Crystal record: CrNi3 (P4/mmm)

The starting structure is a calculated one from the Alexandria database (agm003190596).

How was it computed?
The geometry is from r2SCAN (VASP, 450 eV cutoff) under symmetry constraints. Single-point runs followed with RPA@r2SCAN (VASP). Values from PBEsol (VASP) follow a separate relaxation.

Computing times, on virtual CPUs of a shared Intel Xeon server
Method | k-points | One run
r2SCAN (VASP) | 16×16×6 | not given
r2SCAN (GPAW) | 16×16×6 | 2.2 min on 6 CPUs
PBEsol (VASP) | 16×16×6 | not given
LAK (VASP) | 16×16×6 | not given
RPA@r2SCAN (VASP) | n/a | not given
One run is the wall time to compute the 4-atom cell from scratch, at fixed geometry with those k-points, plus any analysis of its bands, orbitals and charges, which differs between methods. The RPA's time for a cell covers about twenty starts of its program, on the primitive cell and several k-meshes, which count as one run.

The properties listed below are for a state with no moment on Cr or Ni. The RPA's numerical error is about 5 meV per atom in a crystal with a clear gap and 15 in one without, or at times three times that, so it doesn't resolve smaller differences. Its formation energies count from magnetic elements whose own energies can be 0.1 to 0.2 eV per atom off. The density of states is a broadened average over interpolated bands, and can be 20% or more from the value at the Fermi level itself. The k-mesh alone can make changes of about 3% in the density of states, so its trend here is hardly resolved.

Where are the atoms?
data_CrNi3
_symmetry_space_group_name_H-M 'P4/mmm'
_symmetry_Int_Tables_number 123
_cell_length_a 2.427
_cell_length_b 2.427
_cell_length_c 7.162
_cell_angle_alpha 90
_cell_angle_beta 90
_cell_angle_gamma 90
loop_
_atom_site_label
_atom_site_fract_x
_atom_site_fract_y
_atom_site_fract_z
Cr1 0 0 0
Ni1 0 0 0.5
Ni2 0.5 0.5 0.2499

What does the calculation predict?
Method | Formation energy (eV/atom) | Volume per atom (Å³) | Density of states within 0.4 eV of E_F (states/eV per atom)
r2SCAN | 0.134 | 10.54 | 1.41
PBEsol | −0.003 | 10.47 | 1.49
RPA@r2SCAN | 0.050 | n/a | n/a

It has no band gap in r2SCAN, and the states at the Fermi level are mainly Ni d and Cr d.

What is known of its stability?
At 0 K, the machine-learned potential PET-OMat-S finds no imaginary vibration in a supercell of 64 atoms. In r2SCAN it is unstable against its elements.